Relaxed structures: GaAlN2

A uniaxial stress strained GaAlN2 along [11-20]. Positive strain is tensile. Indices refer to the conventional cell of the ordered crystal (R-3m). On the cubic axes of the simpler crystal in which Al and Ga aren't told apart, [11-20] is of the type <110>. The atoms and the rest of the lattice relaxed, so that the only stress is the imposed one.

GaAlN2 (R-3m), relaxed in r2SCAN (VASP):
{"group": "R-3m", "cell": {"a": 2.922, "c": 14.322}, "sites": [["Al", "3b", 0, 0, 0.5], ["Ga", "3a", 0, 0, 0], ["N", "6c", 0, 0, 0.2464]]}

GaAlN2 (R-3m), +0.8% uniaxial strain along [11-20], relaxed in r2SCAN (VASP):
{"group": "C2/m", "cell": {"a": 5.049, "b": 2.945, "c": 5.051, "beta": 109.18}, "sites": [["Al", "2d", 0, 0.5, 0.5], ["Ga", "2a", 0, 0, 0], ["N", "4i", 0.2463, 0, 0.7392]]}

GaAlN2 (R-3m), +0.8% uniaxial strain along [11-20], relaxed in PBEsol (VASP):
{"group": "C2/m", "cell": {"a": 5.055, "b": 2.949, "c": 5.055, "beta": 109.2}, "sites": [["Al", "2d", 0, 0.5, 0.5], ["Ga", "2a", 0, 0, 0], ["N", "4i", 0.2463, 0, 0.7396]]}

GaAlN2 (R-3m), +1.6% uniaxial strain along [11-20], relaxed in r2SCAN (VASP):
{"group": "C2/m", "cell": {"a": 5.038, "b": 2.968, "c": 5.039, "beta": 108.89}, "sites": [["Al", "2d", 0, 0.5, 0.5], ["Ga", "2a", 0, 0, 0], ["N", "4i", 0.2461, 0, 0.7392]]}

GaAlN2 (R-3m), +1.6% uniaxial strain along [11-20], relaxed in PBEsol (VASP):
{"group": "C2/m", "cell": {"a": 5.044, "b": 2.972, "c": 5.043, "beta": 108.92}, "sites": [["Al", "2d", 0, 0.5, 0.5], ["Ga", "2a", 0, 0, 0], ["N", "4i", 0.246, 0, 0.7396]]}

GaAlN2 (R-3m), +2.4% uniaxial strain along [11-20], relaxed in r2SCAN (VASP):
{"group": "C2/m", "cell": {"a": 5.027, "b": 2.992, "c": 5.028, "beta": 108.6}, "sites": [["Al", "2d", 0, 0.5, 0.5], ["Ga", "2a", 0, 0, 0], ["N", "4i", 0.246, 0, 0.7392]]}

GaAlN2 (R-3m), +2.4% uniaxial strain along [11-20], relaxed in PBEsol (VASP):
{"group": "C2/m", "cell": {"a": 5.033, "b": 2.996, "c": 5.031, "beta": 108.63}, "sites": [["Al", "2d", 0, 0.5, 0.5], ["Ga", "2a", 0, 0, 0], ["N", "4i", 0.2457, 0, 0.7396]]}

GaAlN2 (R-3m), +2.4% uniaxial strain along [11-20], other dimensions held, relaxed in r2SCAN (VASP):
{"group": "C2/m", "cell": {"a": 5.061, "b": 2.992, "c": 5.063, "beta": 109.46}, "sites": [["Al", "2d", 0, 0.5, 0.5], ["Ga", "2a", 0, 0, 0], ["N", "4i", 0.247, 0, 0.7393]]}

GaAlN2 (R-3m), +2.4% uniaxial strain along [11-20], other dimensions held, relaxed in PBEsol (VASP):
{"group": "C2/m", "cell": {"a": 5.067, "b": 2.996, "c": 5.067, "beta": 109.47}, "sites": [["Al", "2d", 0, 0.5, 0.5], ["Ga", "2a", 0, 0, 0], ["N", "4i", 0.2469, 0, 0.7397]]}
